Crystal record: Ta2Nb2WB5 (R-3m)

Ta2Nb2WB5 was modelled from Ta2Nb2WC5 (R-3m; itself made from TaC by substitution) by replacing C by B.

Method
Quantum ESPRESSO relaxed the cell in PBEsol, with GBRV 1.5 ultrasoft PBEsol pseudopotentials, cutoffs of 50 Ry for the orbitals and 400 Ry for the density, and Gaussian smearing of 0.1 eV. A copy was also relaxed with the machine-learned potential PET-OMat-S.

Computing times, on virtual CPUs of a shared server
Method | k-points | One run
PBEsol (Quantum ESPRESSO) | 11×11×11 | 2.8 min on 16 CPUs
LAK (VASP) | 11×11×11 | not given
PET-OMat-S | n/a | under 1 s on 1 CPU
One run is the wall time to compute the 10-atom cell from scratch, at fixed geometry with those k-points, plus any analysis of its bands, orbitals and charges, which differs between methods.

The density of states is a broadened average over interpolated bands, and can be 20% or more from the value at the Fermi level itself.

Structure
The crystal is trigonal (R-3m). Its primitive cell in extended XYZ format, in Å:
10
Lattice="-1.6027 -2.776 0 3.2055 0 0 0 1.8507 13.122" pbc="T T T"
B 0 0 11.871
B 1.603 -0.925 9.217
B 1.603 0.925 6.561
B 0 0 3.905
B 1.603 -0.925 1.251
Nb 0 0 7.891
Nb 1.603 -0.925 5.231
Ta 1.603 0.925 10.546
Ta 0 -1.851 2.575
W 0 0 0

Properties
Formation energy (eV/atom): PBEsol gives −0.573, PET-OMat-S gives −0.552
Volume per atom (Å³): PBEsol gives 11.68, PET-OMat-S gives 12.00
Bulk modulus (GPa): PET-OMat-S gives 250
Density of states at E_F (states/eV per atom): PBEsol gives 0.25

It has no band gap in PBEsol, and the states at the Fermi level are mainly Nb d, B p and Ta d.

Stability
At 0 K, PET-OMat-S finds no imaginary vibration in a supercell of 40 atoms.